YNi4Zn8 (I4/mmm)

The starting structure is that of TmCu4Al8 (I4/mmm), with Cu replaced by Ni, Tm replaced by Y, and Al replaced by Zn.

Method
VASP relaxed the atoms and the lattice in PBE, with PBE PAW potentials (Ni_pv, Zn, Y_sv), a 520 eV cutoff, Gaussian smearing of 0.1 eV and 6×6×6 k-points along the computed cell's own vectors. The spins are collinear and spin–orbit coupling is left out, so no moment has an orbital part. An atom's moment is the part within a sphere round it, so the atoms' moments needn't add up to the cell's.

Computing times, on virtual CPUs of a shared Intel Xeon server
Method | k-points | Work | Runs | Total CPU time
PBE (VASP) | 6×6×6 | 1 cell of 13 atoms, relaxed | 6 | 6.7 h
A total includes any relaxation, mostly from another method's geometry, and further runs for band edges, spin states, other properties or references, whose cells and meshes can differ.

The PBE formation energy is against the pure elements, each relaxed by the same method, and has no fitted corrections. In a test on known compounds, such values lay typically 0.05 eV per atom from measured enthalpies, and over 0.18 in one case of ten. It doesn't show whether the crystal is stable against other compounds.

Structure
The crystal is tetragonal, I4/mmm (No. 139), with a = 8.559 Å, c = 5.048 Å. These and the sites are of the conventional cell, and the computed one has 13 atoms.

Element | Site | Position | Spin moment in PBE (μB)
Ni | 8f | 1/4, 1/4, 1/4 | 0.00
Zn | 8j | 0, 0.2224, 1/2 | 0.00
Zn | 8i | 0, 0.3423, 0 | 0.00
Y | 2a | 0, 0, 0 | 0.00

Results
Net spin moment of the 13-atom cell: PBE gives 0.00 μB
Formation energy: PBE gives −0.305 eV/atom
Volume: PBE gives 14.22 Å³ per atom

In PBE the state given has no atom with a moment of 0.1 μB or more, and no gap or one of under 0.1 eV. Its spins started with sizes of 1.5 μB on Ni. The crystal was first relaxed from a start with parallel spins, and two other patterns of signs were then tried at that geometry. Both ended with much the same moments as the first. An order that wasn't tried may lie lower. The relaxation kept the symmetry of the atoms and their starting spins. Any distortions of under 0.02 Å were then averaged out.